Crystal record: CaV4O7 (C2/c)

The starting structure is that of CaGa4O7 (C2/c), with Ga replaced by V.

Method
VASP relaxed the atoms and the lattice in PBE+U, with PBE PAW potentials (O, Ca_pv, V_pv), a 520 eV cutoff, Gaussian smearing of 0.05 eV, U = 3.25 eV on V d and 3×3×4 k-points along the computed cell's own vectors. r2SCAN was run once at that geometry, with no U, from the same starting spins. The spins are collinear and spin–orbit coupling is left out, so no moment has an orbital part. An atom's moment is the part within a sphere round it, so the atoms' moments needn't add up to the cell's. In a test, such moments on V to Ni lay typically 0.2 to 0.4 μB from measured ordered moments. In a test, a search of spin orders like the one below ended with antiparallel spins for three in four known antiferromagnets, and with parallel ones for seven in eight ferromagnets.

Computing times, on virtual CPUs of a shared Intel Xeon server
Method | k-points | Work | Runs | Total CPU time
PBE+U (VASP) | 3×3×4 | 1 cell of 24 atoms, relaxed | 5 | 3.4 h
r2SCAN (VASP) | 3×3×4 | 1 cell of 24 atoms, fixed geometry | 1 | 64 min
A total includes any relaxation, mostly from another method's geometry, and further runs for band edges, spin states, other properties or references, whose cells and meshes can differ.

The PBE+U formation energy is against the pure elements, each relaxed by the same method but with no U on V. It includes the fitted corrections of Wang et al. (2021) that the Materials Project uses: −0.687 eV for each O and −1.700 eV for each V. In a test on known compounds, such values lay typically 0.05 eV per atom from measured enthalpies, and over 0.18 in one case of ten. It doesn't show whether the crystal is stable against other compounds.

Structure
The crystal is monoclinic (C2/c). Its 24-atom cell in fractional coordinates:
a, b, c = 8.643, 8.643, 5.618 Å; α, β, γ = 106.87°, 106.87°, 68.67°
O 0.9745 0.0255 0.75
O 0.0255 0.9745 0.25
O 0.8587 0.3637 0.0985
O 0.6363 0.1413 0.4015
O 0.1413 0.6363 0.9015
O 0.3637 0.8587 0.5985
O 0.3469 0.4375 0.447
O 0.5625 0.6531 0.053
O 0.6531 0.5625 0.553
O 0.4375 0.3469 0.947
O 0.2456 0.1332 0.0259
O 0.8668 0.7544 0.4741
O 0.7544 0.8668 0.9741
O 0.1332 0.2456 0.5259
Ca 0.3628 0.6372 0.25
Ca 0.6372 0.3628 0.75
V 0.7635 0.5756 0.3103
V 0.4244 0.2365 0.1897
V 0.0453 0.167 0.1462
V 0.833 0.9547 0.3538
V 0.9547 0.833 0.8538
V 0.167 0.0453 0.6462
V 0.5756 0.7635 0.8103
V 0.2365 0.4244 0.6897

Spin moments in μB, in the same order of atoms:
PBE+U: −0.02 −0.02 −0.04 −0.04 −0.04 −0.04 −0.01 −0.01 −0.01 −0.01 −0.04 −0.04 −0.04 −0.04 0.01 0.01 1.92 1.92 1.95 1.95 1.95 1.95 1.92 1.92
r2SCAN: 0.00 0.00 −0.05 −0.05 −0.05 −0.05 0.00 0.00 0.00 0.00 −0.04 −0.04 −0.04 −0.04 0.02 0.02 1.88 1.88 1.92 1.92 1.92 1.92 1.88 1.88

Results
Net spin moment of the 24-atom cell: PBE+U gives 16.00 μB, r2SCAN gives 16.00 μB
Formation energy: PBE+U gives −2.575 eV/atom
Volume: PBE+U gives 15.25 Å³ per atom

In PBE+U the state given has parallel spins, and a gap at the computed k-points. Its spins started with sizes of 3 μB on V. The crystal was first relaxed from a start with parallel spins, and two other patterns of signs were then tried at that geometry. The first state is the one given. The nearest other had antiparallel spins that cancel, and lay 20 meV per atom of V above it. An order that wasn't tried may lie lower. The relaxation kept the symmetry of the atoms and their starting spins. Any distortions of under 0.02 Å were then averaged out.